Relaxed structures: CdS

A uniaxial stress strained CdS along [110]. Positive strain is tensile. The atoms and the rest of the lattice relaxed, so that the only stress is the imposed one.

CdS (Fm-3m), relaxed in N12 (VASP):
{"group": "Fm-3m", "cell": {"a": 5.409}, "sites": [["Cd", "4a", 0, 0, 0], ["S", "4b", 0, 0, 0.5]]}

CdS (Fm-3m), -0.5% uniaxial strain along [110], relaxed in r2SCAN (VASP):
{"group": "Immm", "cell": {"a": 3.841, "b": 3.867, "c": 5.467}, "sites": [["Cd", "2a", 0, 0, 0], ["S", "2c", 0, 0, 0.5]]}

CdS (Fm-3m), -0.5% uniaxial strain along [110], relaxed in PBEsol (Quantum ESPRESSO):
{"group": "Immm", "cell": {"a": 3.804, "b": 3.831, "c": 5.412}, "sites": [["Cd", "2a", 0, 0, 0], ["S", "2c", 0, 0, 0.5]]}

CdS (Fm-3m), -0.5% uniaxial strain along [110], relaxed in N12 (VASP):
{"group": "Immm", "cell": {"a": 3.806, "b": 3.831, "c": 5.416}, "sites": [["Cd", "2a", 0, 0, 0], ["S", "2c", 0, 0, 0.5]]}

CdS (Fm-3m), +0.5% uniaxial strain along [110], relaxed in r2SCAN (VASP):
{"group": "Immm", "cell": {"a": 3.854, "b": 3.88, "c": 5.453}, "sites": [["Cd", "2a", 0, 0, 0], ["S", "2c", 0, 0, 0.5]]}

CdS (Fm-3m), +0.5% uniaxial strain along [110], relaxed in PBEsol (Quantum ESPRESSO):
{"group": "Immm", "cell": {"a": 3.815, "b": 3.842, "c": 5.4}, "sites": [["Cd", "2a", 0, 0, 0], ["S", "2c", 0, 0, 0.5]]}

CdS (Fm-3m), +0.5% uniaxial strain along [110], relaxed in N12 (VASP):
{"group": "Immm", "cell": {"a": 3.819, "b": 3.844, "c": 5.401}, "sites": [["Cd", "2a", 0, 0, 0], ["S", "2c", 0, 0, 0.5]]}

CdS (Fm-3m), +1% uniaxial strain along [110], relaxed in r2SCAN (VASP):
{"group": "Immm", "cell": {"a": 3.848, "b": 3.899, "c": 5.445}, "sites": [["Cd", "2a", 0, 0, 0], ["S", "2c", 0, 0, 0.5]]}

CdS (Fm-3m), +1% uniaxial strain along [110], relaxed in PBEsol (Quantum ESPRESSO):
{"group": "Immm", "cell": {"a": 3.808, "b": 3.861, "c": 5.394}, "sites": [["Cd", "2a", 0, 0, 0], ["S", "2c", 0, 0, 0.5]]}

CdS (Fm-3m), +1% uniaxial strain along [110], relaxed in N12 (VASP):
{"group": "Immm", "cell": {"a": 3.813, "b": 3.863, "c": 5.393}, "sites": [["Cd", "2a", 0, 0, 0], ["S", "2c", 0, 0, 0.5]]}

CdS (Fm-3m), +1% uniaxial strain along [110], other dimensions held, relaxed in r2SCAN (VASP):
{"group": "Immm", "cell": {"a": 3.861, "b": 3.899, "c": 5.46}, "sites": [["Cd", "2a", 0, 0, 0], ["S", "2c", 0, 0, 0.5]]}

CdS (Fm-3m), +1% uniaxial strain along [110], other dimensions held, relaxed in PBEsol (Quantum ESPRESSO):
{"group": "Immm", "cell": {"a": 3.823, "b": 3.861, "c": 5.406}, "sites": [["Cd", "2a", 0, 0, 0], ["S", "2c", 0, 0, 0.5]]}

CdS (Fm-3m), +1% uniaxial strain along [110], other dimensions held, relaxed in N12 (VASP):
{"group": "Immm", "cell": {"a": 3.825, "b": 3.863, "c": 5.409}, "sites": [["Cd", "2a", 0, 0, 0], ["S", "2c", 0, 0, 0.5]]}
